Relaxed structures: W2SSeTe2

One point defect at a time was put into W2SSeTe2: S-on-Te antisite (site 1 of 2); Te vacancy (site 2 of 2); Te-on-W antisite (next to 3 S and 3 Te). The perfect cell has 24 atoms. Its lattice was held, and the atoms relaxed.

A neutral S-on-Te antisite (site 1 of 2) in W2SSeTe2 (P3m1), 24-atom cell, relaxed in r2SCAN+rVV10 (VASP):
{"group": "P3m1", "cell": {"a": 6.772, "c": 13.567}, "sites": [["S", "1a", 0, 0, 0.1167], ["S", "1a", 0, 0, 0.341], ["S", "3d", 0.5008, 0.0016, 0.1233], ["Se", "1b", "1/3", "2/3", 0.8882], ["Se", "3d", 0.3337, 0.1669, 0.8882], ["Te", "1b", "1/3", "2/3", 0.6302], ["Te", "3d", 0.3325, 0.1663, 0.63], ["Te", "3d", 0.5, 0, 0.3687], ["W", "1a", 0, 0, 0.7685], ["W", "1b", "1/3", "2/3", 0.2296], ["W", "3d", 0.3236, 0.1618, 0.2304], ["W", "3d", 0.5001, 0.0002, 0.7681]]}

A neutral S-on-Te antisite (site 1 of 2) in W2SSeTe2 (P3m1), 24-atom cell, relaxed in rev-vdW-DF2 (VASP):
{"group": "P3m1", "cell": {"a": 6.764, "c": 13.456}, "sites": [["S", "1a", 0, 0, 0.1158], ["S", "1a", 0, 0, 0.3439], ["S", "3d", 0.5009, 0.0018, 0.1222], ["Se", "1b", "1/3", "2/3", 0.8896], ["Se", "3d", 0.3338, 0.1669, 0.8898], ["Te", "1b", "1/3", "2/3", 0.6269], ["Te", "3d", 0, 0.5, 0.372], ["Te", "3d", 0.3323, 0.1661, 0.6264], ["W", "1a", 0, 0, 0.7677], ["W", "1b", "1/3", "2/3", 0.2302], ["W", "3d", 0.3238, 0.1619, 0.2311], ["W", "3d", 0.5002, 0.0005, 0.7672]]}

A neutral Te vacancy (site 2 of 2) in W2SSeTe2 (P3m1), 24-atom cell, relaxed in r2SCAN+rVV10 (VASP):
{"group": "P3m1", "cell": {"a": 6.772, "c": 13.567}, "sites": [["S", "1c", "2/3", "1/3", 0.1207], ["S", "3d", 0.1669, 0.3339, 0.1209], ["Se", "1a", 0, 0, 0.8965], ["Se", "3d", 0.0086, 0.5043, 0.8833], ["Te", "1c", "2/3", "1/3", 0.3678], ["Te", "3d", 0.1662, 0.3325, 0.3677], ["Te", "3d", 0.5006, 0.0011, 0.63], ["W", "1a", 0, 0, 0.2283], ["W", "1c", "2/3", "1/3", 0.7675], ["W", "3d", 0.1532, 0.3064, 0.7669], ["W", "3d", 0.5001, 0.0001, 0.2289]]}

A neutral Te vacancy (site 2 of 2) in W2SSeTe2 (P3m1), 24-atom cell, relaxed in rev-vdW-DF2 (VASP):
{"group": "P3m1", "cell": {"a": 6.764, "c": 13.456}, "sites": [["S", "1c", "2/3", "1/3", 0.1191], ["S", "3d", 0.167, 0.334, 0.1192], ["Se", "1a", 0, 0, 0.8989], ["Se", "3d", 0.0089, 0.5044, 0.8847], ["Te", "1c", "2/3", "1/3", 0.3707], ["Te", "3d", 0.1662, 0.3323, 0.3705], ["Te", "3d", 0.5004, 0.0008, 0.6269], ["W", "1a", 0, 0, 0.2283], ["W", "1c", "2/3", "1/3", 0.7669], ["W", "3d", 0.1526, 0.3052, 0.7661], ["W", "3d", 0.5001, 0.0001, 0.229]]}

A neutral Te-on-W antisite (next to 3 S and 3 Te) in W2SSeTe2 (P3m1), 24-atom cell, spin-polarized, relaxed in r2SCAN+rVV10 (VASP):
24
Lattice="-3.3859 5.8645 0 -3.3859 -5.8645 0 0 0 13.5667" pbc="T T T"
S -3.683 -2.122 1.307
S -1.649 1.157 1.563
S -3.21 3.864 1.562
S -5.016 1.018 1.714
Te -2.023 -1.165 2.707
W -3.371 -3.834 3.098
W -5.008 -0.995 3.097
W -3.291 2.013 3.115
Te -5.015 1.019 4.952
Te -1.63 0.975 5.078
Te -3.356 3.968 5.077
Te -3.627 -2.09 5.23
Te -3.381 -3.905 8.569
Te -5.078 -0.965 8.569
Te -1.693 -0.971 8.568
Te -3.377 1.967 8.552
W -3.386 -1.948 10.44
W -5.065 0.992 10.431
W -1.695 0.986 10.437
W -3.385 3.914 10.438
Se -3.378 -3.911 12.055
Se -5.082 -0.96 12.055
Se -1.692 -0.97 12.065
Se -3.382 1.964 12.068

A neutral Te-on-W antisite (next to 3 S and 3 Te) in W2SSeTe2 (P3m1), 24-atom cell, spin-polarized, relaxed in rev-vdW-DF2 (VASP):
24
Lattice="-3.3822 5.8582 0 -3.3822 -5.8582 0 0 0 13.4557" pbc="T T T"
S -3.677 -2.118 1.283
S -1.645 1.175 1.518
S -3.193 3.853 1.52
S -5.024 1.011 1.68
Te -1.989 -1.142 2.697
W -3.372 -3.821 3.081
W -4.999 -1.001 3.08
W -3.302 2.002 3.088
Te -5.021 1.012 4.953
Te -1.643 0.981 5.075
Te -3.355 3.948 5.076
Te -3.581 -2.062 5.236
Te -3.376 1.962 8.437
Te -3.38 -3.905 8.456
Te -5.077 -0.967 8.456
Te -1.694 -0.973 8.457
W -3.386 -1.949 10.347
W -5.061 0.989 10.337
W -1.696 0.983 10.345
W -3.384 3.906 10.345
Se -3.376 -3.911 11.98
Se -5.079 -0.96 11.98
Se -1.693 -0.972 11.99
Se -3.381 1.959 11.996
